Relaxed structures: MgZnO2

Biaxial strain was applied to MgZnO2 in the (11-20) plane. Positive strain is tensile. The atoms and the rest of the lattice relaxed, so that the only stress is the imposed one.

MgZnO2 (P3m1), -1.5% biaxial strain in the (11-20) plane, relaxed in PBE (VASP):
{"group": "Cm", "cell": {"a": 5.63, "b": 3.352, "c": 5.13, "beta": 90.0}, "sites": [["Mg", "2a", 0.1651, 0.5, 0.0079], ["O", "2a", 0.0032, 0, 0.111], ["O", "2a", 0.1632, 0.5, 0.6192], ["Zn", "2a", 0.0018, 0, 0.5013]]}

MgZnO2 (P3m1), -0.75% biaxial strain in the (11-20) plane, relaxed in PBE (VASP):
{"group": "Cm", "cell": {"a": 5.673, "b": 3.325, "c": 5.169, "beta": 90.0}, "sites": [["Mg", "2a", 0.1659, 0.5, 0.0069], ["O", "2a", 0.0015, 0, 0.1121], ["O", "2a", 0.165, 0.5, 0.6203], ["Zn", "2a", 0.0009, 0, 0.5001]]}

MgZnO2 (P3m1), +0.75% biaxial strain in the (11-20) plane, relaxed in PBE (VASP):
{"group": "Cm", "cell": {"a": 5.758, "b": 3.276, "c": 5.247, "beta": 90.0}, "sites": [["Mg", "2a", 0.3326, 0, 0.9949], ["O", "2a", 0.0014, 0, 0.8859], ["O", "2a", 0.3318, 0, 0.3779], ["Zn", "2a", 0.0008, 0, 0.502]]}

MgZnO2 (P3m1), +1.5% biaxial strain in the (11-20) plane, relaxed in PBE (VASP):
{"group": "Cm", "cell": {"a": 5.801, "b": 3.254, "c": 5.286, "beta": 90.0}, "sites": [["Mg", "2a", 0.3321, 0, 0.9957], ["O", "2a", 0.0028, 0, 0.885], ["O", "2a", 0.3303, 0, 0.3771], ["Zn", "2a", 0.0015, 0, 0.5029]]}

MgZnO2 (P3m1), +1.5% biaxial strain in the (11-20) plane, other dimensions held, relaxed in PBE (VASP):
{"group": "Cm", "cell": {"a": 5.801, "b": 3.3, "c": 5.286, "beta": 90.0}, "sites": [["Mg", "2a", 0.3327, 0, 0.9949], ["O", "2a", 0.0015, 0, 0.8856], ["O", "2a", 0.3318, 0, 0.378], ["Zn", "2a", 0.0007, 0, 0.5021]]}
